Relaxed structures: Nb2WMo

In Nb2WMo, every W atom was replaced by Ru or Ta. Each began in the structure of Nb2WMo, and the atoms and the lattice relaxed within its symmetry.

Nb2WMo (Pmmm), relaxed in r2SCAN (VASP):
{"group": "Pmmm", "cell": {"a": 3.218, "b": 4.547, "c": 4.57}, "sites": [["Mo", "1f", 0.5, 0.5, 0], ["Nb", "1a", 0, 0, 0], ["Nb", "1d", 0.5, 0, 0.5], ["W", "1g", 0, 0.5, 0.5]]}

Nb2WMo (Pmmm), relaxed in PBEsol (VASP):
{"group": "Pmmm", "cell": {"a": 3.193, "b": 4.521, "c": 4.526}, "sites": [["Mo", "1f", 0.5, 0.5, 0], ["Nb", "1a", 0, 0, 0], ["Nb", "1d", 0.5, 0, 0.5], ["W", "1g", 0, 0.5, 0.5]]}

Nb2WMo (Pmmm), relaxed in vdW-DF2 (VASP):
{"group": "Pmmm", "cell": {"a": 3.294, "b": 4.653, "c": 4.674}, "sites": [["Mo", "1f", 0.5, 0.5, 0], ["Nb", "1a", 0, 0, 0], ["Nb", "1d", 0.5, 0, 0.5], ["W", "1g", 0, 0.5, 0.5]]}

Nb2WMo (Pmmm), relaxed in LDA (GPAW):
{"group": "Pmmm", "cell": {"a": 3.17, "b": 4.485, "c": 4.493}, "sites": [["Mo", "1f", 0.5, 0.5, 0], ["Nb", "1a", 0, 0, 0], ["Nb", "1d", 0.5, 0, 0.5], ["W", "1g", 0, 0.5, 0.5]]}

Nb2RuMo (Pmmm), relaxed in PBEsol (VASP):
{"group": "Pmmm", "cell": {"a": 3.158, "b": 4.398, "c": 4.551}, "sites": [["Mo", "1f", 0.5, 0.5, 0], ["Nb", "1a", 0, 0, 0], ["Nb", "1d", 0.5, 0, 0.5], ["Ru", "1g", 0, 0.5, 0.5]]}

Nb2RuMo (Pmmm), relaxed in vdW-DF2 (VASP):
{"group": "Pmmm", "cell": {"a": 3.265, "b": 4.523, "c": 4.717}, "sites": [["Mo", "1f", 0.5, 0.5, 0], ["Nb", "1a", 0, 0, 0], ["Nb", "1d", 0.5, 0, 0.5], ["Ru", "1g", 0, 0.5, 0.5]]}

Nb2RuMo (Pmmm), relaxed in LDA (GPAW):
{"group": "Pmmm", "cell": {"a": 3.134, "b": 4.363, "c": 4.519}, "sites": [["Mo", "1f", 0.5, 0.5, 0], ["Nb", "1a", 0, 0, 0], ["Nb", "1d", 0.5, 0, 0.5], ["Ru", "1g", 0, 0.5, 0.5]]}

Nb2TaMo (Pmmm), relaxed in PBEsol (VASP):
{"group": "Pmmm", "cell": {"a": 3.238, "b": 4.503, "c": 4.631}, "sites": [["Mo", "1d", 0.5, 0, 0.5], ["Nb", "1a", 0, 0, 0], ["Nb", "1f", 0.5, 0.5, 0], ["Ta", "1g", 0, 0.5, 0.5]]}

Nb2TaMo (Pmmm), relaxed in vdW-DF2 (VASP):
{"group": "Pmmm", "cell": {"a": 3.342, "b": 4.643, "c": 4.778}, "sites": [["Mo", "1d", 0.5, 0, 0.5], ["Nb", "1a", 0, 0, 0], ["Nb", "1f", 0.5, 0.5, 0], ["Ta", "1g", 0, 0.5, 0.5]]}

Nb2TaMo (Pmmm), relaxed in LDA (GPAW):
{"group": "Pmmm", "cell": {"a": 3.207, "b": 4.479, "c": 4.588}, "sites": [["Mo", "1d", 0.5, 0, 0.5], ["Nb", "1a", 0, 0, 0], ["Nb", "1f", 0.5, 0.5, 0], ["Ta", "1g", 0, 0.5, 0.5]]}

Nb2TaMo (Pmmm), held on the lattice of Nb2WMo, relaxed in r2SCAN (VASP):
{"group": "Pmmm", "cell": {"a": 3.218, "b": 4.547, "c": 4.57}, "sites": [["Mo", "1f", 0.5, 0.5, 0], ["Nb", "1a", 0, 0, 0], ["Nb", "1d", 0.5, 0, 0.5], ["Ta", "1g", 0, 0.5, 0.5]]}

Nb2TaMo (Pmmm), held on the lattice of Nb2WMo, relaxed in PBEsol (VASP):
{"group": "Pmmm", "cell": {"a": 3.193, "b": 4.522, "c": 4.526}, "sites": [["Mo", "1f", 0.5, 0.5, 0], ["Nb", "1a", 0, 0, 0], ["Nb", "1d", 0.5, 0, 0.5], ["Ta", "1g", 0, 0.5, 0.5]]}

Nb2TaMo (Pmmm), held on the lattice of Nb2WMo, relaxed in vdW-DF2 (VASP):
{"group": "Pmmm", "cell": {"a": 3.294, "b": 4.653, "c": 4.674}, "sites": [["Mo", "1f", 0.5, 0.5, 0], ["Nb", "1a", 0, 0, 0], ["Nb", "1d", 0.5, 0, 0.5], ["Ta", "1g", 0, 0.5, 0.5]]}

Nb2TaMo (Pmmm), held on the lattice of Nb2WMo, relaxed in LDA (GPAW):
{"group": "Pmmm", "cell": {"a": 3.169, "b": 4.484, "c": 4.493}, "sites": [["Mo", "1f", 0.5, 0.5, 0], ["Nb", "1a", 0, 0, 0], ["Nb", "1d", 0.5, 0, 0.5], ["Ta", "1g", 0, 0.5, 0.5]]}
